Relaxed structures: Au6AgIn3

Films of Au6AgIn3 were cut with (001) or (100) faces. Each has the bulk's composition, and bare surfaces. Indices refer to the conventional cell of the ordered crystal (P21/m). The in-plane lattice was held at the bulk's, and all atoms relaxed.

Au6AgIn3 (P21/m), relaxed in r2SCAN:
{"group": "P2_1/m", "cell": {"a": 8.512, "b": 4.642, "c": 10.51, "beta": 103.57}, "sites": [["Ag", "2e", 0.1256, 0.75, 0.0917], ["Au", "2e", 0.0331, 0.75, 0.8155], ["Au", "2e", 0.178, 0.75, 0.5953], ["Au", "2e", 0.2197, 0.25, 0.9435], ["Au", "2e", 0.3093, 0.25, 0.2227], ["Au", "2e", 0.3147, 0.75, 0.3783], ["Au", "2e", 0.4855, 0.75, 0.1789], ["In", "2e", 0.0286, 0.25, 0.6652], ["In", "2e", 0.3473, 0.25, 0.5365], ["In", "2e", 0.3802, 0.75, 0.8857]]}

The (001) surface of Au6AgIn3 (P21/m), 10.1 Å film, relaxed in r2SCAN:
20
Lattice="8.5118 0 0 0 4.6419 0 0 0 22.3903" pbc="T T F"
Au 1.185 3.481 6.862
In 2.829 1.16 6.97
In 7.978 1.16 7.087
Au 5.348 1.16 8.166
Au 7.007 3.481 8.461
Au 4.321 3.481 9.478
In 1.202 3.481 9.683
Au 2.684 1.16 9.823
Au 8.082 1.16 10.008
Ag 5.271 1.16 11.056
Ag 6.838 3.481 11.334
Au 4.027 3.481 12.383
Au 0.914 3.481 12.567
In 2.395 1.16 12.707
Au 7.788 1.16 12.912
Au 5.103 1.16 13.929
Au 6.761 3.481 14.224
In 4.131 3.481 15.304
In 0.768 3.481 15.42
Au 2.412 1.16 15.529

The (001) surface of Au6AgIn3 (P21/m), 10.1 Å film, relaxed in PBEsol:
20
Lattice="8.3976 0 0 0 4.629 0 0 0 22.3903" pbc="T T F"
Au 1.456 3.472 6.924
In 3.089 1.157 7.107
In 8.174 1.157 7.166
Au 5.559 1.157 8.339
Au 7.132 3.472 8.428
Au 4.383 3.472 9.409
In 1.328 3.472 9.699
Au 2.765 1.157 9.918
Au 8.082 1.157 10.105
Ag 5.236 1.157 11.167
Ag 6.71 3.472 11.223
Au 3.865 3.472 12.285
Au 0.784 3.472 12.472
In 2.221 1.157 12.691
Au 7.563 1.157 12.981
Au 4.814 1.157 13.963
Au 6.388 3.472 14.052
In 3.772 3.472 15.224
In 0.46 3.472 15.283
Au 2.093 1.157 15.466

The (100) surface of Au6AgIn3 (P21/m), 8.2 Å film, relaxed in r2SCAN:
20
Lattice="4.6419 0 0 0 10.5097 0 0 0 20.7829" pbc="T T F"
In 1.16 7.196 6.684
Au 3.481 8.623 6.854
Au 3.481 5.849 7.532
Ag 3.481 0.71 7.8
Au 1.16 9.609 8.28
In 1.16 4.831 8.823
Au 3.481 3.433 8.87
Au 1.16 1.901 8.996
In 3.481 8.613 9.652
Au 1.16 7.263 10.18
Au 3.481 1.248 10.602
In 1.16 10.408 11.131
Au 3.481 6.61 11.787
Au 1.16 5.078 11.913
In 3.481 3.68 11.96
Au 3.481 9.412 12.502
Ag 1.16 7.801 12.982
Au 1.16 2.662 13.251
Au 1.16 10.397 13.929
In 3.481 1.315 14.099

The (100) surface of Au6AgIn3 (P21/m), 8.2 Å film, relaxed in PBEsol:
20
Lattice="4.629 0 0 0 10.348 0 0 0 20.7829" pbc="T T F"
In 1.157 7.08 6.734
Au 3.472 8.506 6.857
Au 3.472 5.797 7.636
Ag 3.472 0.721 7.829
Au 1.157 9.499 8.236
Au 3.472 3.371 8.912
In 1.157 4.754 8.878
Au 1.157 1.864 9.049
In 3.472 8.535 9.634
Au 1.157 7.212 10.17
Au 3.472 1.169 10.613
In 1.157 10.193 11.149
Au 3.472 6.516 11.734
In 3.472 3.626 11.905
Au 1.157 5.009 11.871
Au 3.472 9.23 12.547
Ag 1.157 7.659 12.954
Au 1.157 2.584 13.147
Au 1.157 10.222 13.926
In 3.472 1.3 14.049
